Pd2NiF8 (C2/m)

The starting structure is a calculated one from the Alexandria database (agm005996872).

r2SCAN: meta-GGA DFT (our DFT code), gave the structure
HSE06: hybrid DFT (our DFT code), at the r2SCAN geometry

Computing times, on virtual CPUs of a shared AMD EPYC server
Method | k-points | One run
r2SCAN (our DFT code) | 6×6×7 | 2.1 min on 1 CPU
r2SCAN (VASP) | 6×6×7 | not given
r2SCAN (our DFT code, second run) | 6×6×7 | 52 s on 2 CPUs
HISS (our DFT code) | 3×3×4 | 66 s on 2 CPUs
HSE06 (our DFT code) | 6×6×7 | 2.1 min on 8 CPUs
PBEsol+DMFT (w2dynamics) | 8×6×6 | not given
One run is the wall time to compute the 11-atom cell from scratch, at fixed geometry with those k-points, plus any analysis of its bands, orbitals and charges, which differs between methods. DMFT's k-points and times are for primitive cells, which can have fewer atoms, and one run covers its bands and all the iterations of its loop.

HSE06 tends to make a metal's bands too wide and its moments too large, so a GGA is often nearer to measurement. Bulk Pd2NiF8 was computed with parallel spins. At its relaxed geometry under PBEsol, the lower of two antiparallel starts ends about 20 meV per magnetic atom lower, so the moment, gap and stability given are not the ground state's.

The crystal is monoclinic (C2/m). Its primitive cell in fractional coordinates:
a, b, c = 5.555, 5.555, 4.509 Å; α, β, γ = 92.72°, 92.72°, 72.59°
F 0.1599 0.1599 0.7352
F 0.8401 0.8401 0.2648
F 0.3998 0.3998 0.2548
F 0.6002 0.6002 0.7452
F 0.9143 0.3228 0.237
F 0.0857 0.6772 0.763
F 0.6772 0.0857 0.763
F 0.3228 0.9143 0.237
Ni 0 0 0
Pd 0.3765 0.3765 0.754
Pd 0.6235 0.6235 0.246

At 0 K, PBEsol in our DFT code finds no imaginary vibration at the zone centre, though the machine-learned potential MACE-MPA-0 finds it unstable, with imaginary vibration in a supercell of 22 atoms (down to 68i cm⁻¹).

Property | Method and value
Formation energy (eV/atom) | r2SCAN gives −1.609
Spin moment per atom (μB) | r2SCAN gives 0.21, HSE06 gives 0.21
Volume per atom (Å³) | r2SCAN gives 12.05

It has no band gap in r2SCAN, and the states at the Fermi level are mainly Ni d, Pd d and F p. It has none in HSE06 either. With 8×8×9 k-points in place of 6×6×7, r2SCAN gives a spin moment per atom of 0.17 μB. The hybrid HISS in our DFT code disagrees on the spin moment per atom, giving 0.00 μB. The machine-learned potential MACE-MPA-0 disagrees on the volume per atom, giving 13.13 Å³. Dynamical mean-field theory (PBEsol+DMFT in w2dynamics; U = 8.9 eV and J = 0.93 eV on Ni d; U = 5.2 eV and J = 0.7 eV on Pd d; a static U of 12 eV on F p) describes the paramagnet at 600 K. Such results depend on U and J, and a gap is typically 0.6 eV off. The paramagnet is an insulator, whose states are 82% Ni and Pd d just below the gap and 75% just above. It has a gap of about 1.8 eV and unscreened d moments of up to 1.9 μB.